BaSbCl (Cc)

The starting structure is that of BaSe2 (C2/c), with Se replaced by equal parts of Sb and Cl in one ordered arrangement.

We optimised the atoms and lattice with plane-wave PBE in Quantum ESPRESSO, keeping the symmetry. We then ran GLLB-SC (GPAW) on the result. For comparison we relaxed it with the machine-learned potential PET-OMAD-S.

Computing times, on virtual CPUs of a shared server
Method | k-points | One run
PBE (Quantum ESPRESSO) | 5×5×3 | 2.6 min on 2 CPUs
GLLB-SC (GPAW) | 5×5×3 | not given
PET-OMAD-S | n/a | under 1 s on 1 CPU
One run is the wall time to compute the 6-atom cell from scratch, at fixed geometry with those k-points, plus any analysis of its bands, orbitals and charges, which differs between methods.

Spin-orbit coupling is left out of the properties listed below, though the crystal holds Sb. In GLLB-SC, the conduction edge lies off the points of symmetry and was only roughly located, which at times puts the electron mass 10% or more off.

The crystal is monoclinic (Cc). Its primitive cell in fractional coordinates:
a, b, c = 5.574, 5.574, 10.106 Å; α, β, γ = 115.69°, 115.69°, 56.71°
Cl 0.4754 0.2438 0.9691
Cl 0.2438 0.4754 0.4691
Sb 0.7682 0.504 0.5202
Sb 0.504 0.7682 0.0202
Ba 0.1369 0.8717 0.2607
Ba 0.8717 0.1369 0.7607

Ba has 4 Cl at 3.33 to 3.75 and 4 Sb at 3.49 to 3.50 Å.

At 0 K, PBE finds a vibration that is very soft or unstable.

Property | Method and value
Band gap (eV) | PBE gives 0.08, GLLB-SC gives 0.72
Formation energy (eV/atom) | PBE gives −1.104, PET-OMAD-S gives −1.068
Volume per atom (Å³) | PBE gives 38.07, PET-OMAD-S gives 35.93
Bulk modulus (GPa) | PET-OMAD-S gives 26
Harmonic-mean electron mass (m_e) | GLLB-SC gives 0.351
Harmonic-mean hole mass (m_e) | GLLB-SC gives 0.83
Highest TO phonon at Γ (cm⁻¹) | PBE gives 117, PET-OMAD-S gives 141